Relaxed structures: Cu4MnSe4

In Cu4MnSe4, a fraction x of the Se atoms was replaced by Te. Every composition used one cell of 9 atoms with 4 of these sites, and the atoms and the lattice relaxed.

Cu4MnSe4 (I-42m), spin-polarized, relaxed in PBEsol (VASP):
{"group": "I-42m", "cell": {"a": 5.497, "c": 11.12}, "sites": [["Cu", "4c", 0, 0.5, 0], ["Cu", "4e", 0, 0, 0.2418], ["Mn", "2a", 0, 0, 0], ["Se", "8i", 0.245, 0.245, 0.6252]]}

Cu4MnTeSe3 (Cm), spin-polarized, relaxed in PBEsol (VASP):
{"group": "Cm", "cell": {"a": 7.924, "b": 7.837, "c": 6.86, "beta": 124.32}, "sites": [["Cu", "2a", 0.2293, 0, 0.4877], ["Cu", "2a", 0.286, 0.5, 0.5306], ["Cu", "4b", 0.2393, 0.2562, 0.9883], ["Mn", "2a", 0.4966, 0.5, 0.9981], ["Se", "2a", 0.3672, 0.5, 0.2436], ["Se", "4b", 0.3748, 0.2441, 0.7511], ["Te", "2a", 0.3928, 0, 0.2612]]}

Cu4MnTe2Se2 (C2), spin-polarized, relaxed in PBEsol (VASP):
{"group": "C2", "cell": {"a": 12.687, "b": 5.66, "c": 5.66, "beta": 115.1}, "sites": [["Cu", "2a", 0, 0.4952, 0], ["Cu", "2b", 0, 0.0235, 0.5], ["Cu", "4c", 0.2365, 0.9941, 0.2034], ["Mn", "2a", 0, 0.0058, 0], ["Se", "4c", 0.1218, 0.256, 0.8666], ["Te", "4c", 0.1291, 0.7377, 0.3934]]}
